Relaxed structures: In5P2As3

Films of In5P2As3 with (11-20) faces were cut to different thicknesses. Each has the bulk's composition, and bare surfaces. Indices refer to the conventional cell of the ordered crystal (R3m). On the cubic axes of the simpler crystal in which P and As aren't told apart, (11-20) is of the type {110}. The in-plane lattice was held at the bulk's, and all atoms relaxed.

The (11-20) surface of In5P2As3 (R3m), 4.2 Å film, relaxed in PBEsol (Quantum ESPRESSO):
20
Lattice="17.5005 0.0001 0 -1.0292 7.2784 0 0 0 15.1236" pbc="T T F"
As 14.044 0.562 6.158
As -0.356 3.548 6.168
As 9.922 4.86 6.162
P 6.845 1.975 6.343
P 2.745 6.436 6.348
In 16.323 1.294 7.227
In 1.928 4.229 7.247
In 12.198 5.593 7.238
In 9.086 2.643 7.279
In 4.988 7.073 7.288
In 5.503 3.434 7.836
In 8.571 6.282 7.845
In 2.443 0.59 7.877
In 12.712 1.954 7.886
In 15.808 4.933 7.896
P 3.26 2.796 8.776
P 6.33 5.614 8.78
As 10.437 1.22 8.961
As 13.53 4.201 8.966
As -0.871 7.187 8.955

The (11-20) surface of In5P2As3 (R3m), 6.4 Å film, relaxed in PBEsol (Quantum ESPRESSO):
30
Lattice="17.5005 0.0001 0 -1.0292 7.2784 0 0 0 17.2471" pbc="T T F"
As 13.866 0.766 6.198
As -0.479 3.704 6.201
As 9.687 5.114 6.205
P 6.628 2.17 6.34
P 2.616 6.564 6.338
In 16.351 1.261 6.843
In 9.032 2.678 6.869
In 1.991 4.187 6.905
In 12.175 5.601 6.85
In 5.005 7.073 6.924
In 2.833 0.214 8.624
As 10.411 1.271 8.624
In 13.062 1.584 8.624
P 3.256 2.773 8.624
In 5.81 3.104 8.624
As 13.542 4.202 8.624
In 16.195 4.519 8.624
P 6.293 5.651 8.624
In 8.857 5.943 8.624
As -0.833 7.138 8.624
In 1.991 4.187 10.342
In 5.005 7.073 10.323
In 16.351 1.261 10.404
In 9.032 2.678 10.378
In 12.175 5.601 10.397
P 6.628 2.17 10.907
P 2.616 6.564 10.909
As 13.866 0.766 11.049
As -0.479 3.704 11.046
As 9.687 5.114 11.042

The (11-20) surface of In5P2As3 (R3m), 8.5 Å film, relaxed in PBEsol (Quantum ESPRESSO):
40
Lattice="17.5005 0.0001 0 -1.0292 7.2784 0 0 0 19.3707" pbc="T T F"
As 13.879 0.757 6.138
As -0.447 3.691 6.145
As 9.685 5.096 6.146
P 6.633 2.154 6.353
P 2.619 6.557 6.359
In 16.305 1.319 6.959
In 8.998 2.724 7.001
In 12.115 5.659 6.955
In 1.947 4.227 7.06
In 4.96 7.108 7.089
In 12.973 1.69 8.442
In 16.087 4.633 8.421
In 8.777 6.034 8.45
In 2.742 0.299 8.514
In 5.752 3.172 8.521
As 10.366 1.32 8.708
P 3.221 2.82 8.717
As 13.48 4.268 8.686
P 6.253 5.689 8.715
As -0.898 7.205 8.714
As 13.995 0.629 10.685
P 6.768 2.05 10.656
As -0.383 3.566 10.657
As 9.851 4.96 10.663
P 2.707 6.459 10.654
In 5.237 6.812 10.849
In 16.602 0.994 10.949
In 9.292 2.395 10.921
In 2.227 3.938 10.857
In 12.459 5.329 10.929
In 2.461 0.588 12.311
In 5.475 3.469 12.281
In 12.629 2.02 12.415
In 15.791 4.958 12.412
In 8.483 6.363 12.37
P 3.134 2.918 13.012
P 6.118 5.793 13.017
As 0.067 0.052 13.226
As 10.2 1.457 13.225
As 13.364 4.397 13.232
